Crystal record: Te4S5 (P1)

Te4S5 was built from Te (P3121) by replacing 55.6% of the Te by S in an ordered pattern.

Method
GPAW relaxed the cell in PBEsol, with GPAW's PBE PAW data sets, plane waves to 550 eV, Gaussian smearing of 0.02 eV.

Computing times, on virtual CPUs of a shared Intel Xeon server
Method | k-points | One run
PBEsol (GPAW) | 4×4×4 | 2.2 min on 2 CPUs
r2SCAN+rVV10 (VASP) | 4×4×4 | not given
One run is the wall time to compute the 9-atom cell from scratch, at fixed geometry with those k-points, plus any analysis of its bands, orbitals and charges, which differs between methods.

The formation energy's elemental references include the S8 molecule.

Structure
The crystal is triclinic (P1). Its primitive cell in POSCAR format:
Te4S5
1.0
4.0436 0.1355 5.0765
-2.0124 3.794 5.1706
-2.1955 -3.8153 5.1214
Te S
4 5
Direct
0.293 0.0259 0.0169
0.958 0.6992 0.6831
0.473 0.7162 0.4772
0.2284 0.2528 0.5037
0.5876 0.3467 0.3923
0.1384 0.3769 0.1439
0.8153 0.0436 0.8374
0.5801 0.6037 0.8244
0.9263 0.9351 0.1212

Stability
At 0 K, PBEsol finds no imaginary vibration at the zone centre. In PBEsol it is unstable against its elements.

Properties
Property | PBEsol
Formation energy (eV/atom) | 0.033
Bulk modulus (GPa) | 21
Shear modulus (GPa) | 11

The machine-learned potential MACE-MPA-0 has no result, as it relaxes the crystal to another structure.